Relaxed structures from a DFT study of vanadium (V, which isn't a vacancy) on Al's site in AlAs (F-43m)

They can include metastable forms and reference structures, such as a clean host or a free molecule. Learned potentials proposed many of the starting structures, and made any amorphous part.

A periodic cell (Al26As27V, net moment 2 μB), relaxed in DD-RSH-CAM:
54
Lattice="-8.5181 0 8.5181 0 8.5181 8.5181 -8.5181 8.5181 0" pbc="T T T"
Al -5.668 5.668 0.005
Al -2.843 5.676 2.841
Al -2.853 0.022 2.852
Al -8.517 5.668 2.851
As -4.259 4.257 4.261
As -7.09 7.104 4.252
As -9.929 9.941 4.267
Al -5.668 0.022 5.666
Al -11.353 5.673 5.683
Al -5.677 5.677 5.676
Al -0.006 5.67 5.668
Al -8.513 8.51 5.68
Al -5.681 11.348 5.681
Al -11.357 11.352 5.68
As -7.096 4.262 7.094
As -9.936 7.098 7.101
As -4.253 7.104 7.087
As -12.771 9.942 7.108
As -7.099 9.934 7.101
As -9.937 12.776 7.099
Al -11.358 2.843 8.515
Al -5.678 2.844 8.519
Al -8.518 5.671 8.517
Al -2.851 5.669 8.513
Al -11.357 8.511 8.523
Al -5.678 8.508 8.514
Al -8.519 11.35 8.519
V -8.512 16.978 8.525
As -9.941 4.264 9.94
As -12.784 7.106 9.948
As -7.102 7.098 9.935
As -9.936 9.933 9.938
As -4.267 9.944 9.927
As -15.612 9.958 9.943
As -12.777 12.774 9.942
As -7.101 12.775 9.938
As -9.98 15.595 9.976
Al -8.518 2.844 11.36
Al -5.683 5.676 11.355
Al -14.194 8.539 11.362
Al -8.522 8.509 11.359
Al -11.354 11.348 11.357
Al -5.679 11.354 11.357
As -9.95 7.104 12.783
As -12.776 9.948 12.778
As -7.11 9.946 12.771
As -15.615 12.774 12.779
As -9.941 12.773 12.777
As -12.777 15.617 12.779
Al -11.358 8.54 14.196
Al -8.525 11.359 14.198
As -9.94 9.952 15.618
As -12.779 12.774 15.614
As -15.578 15.595 15.578
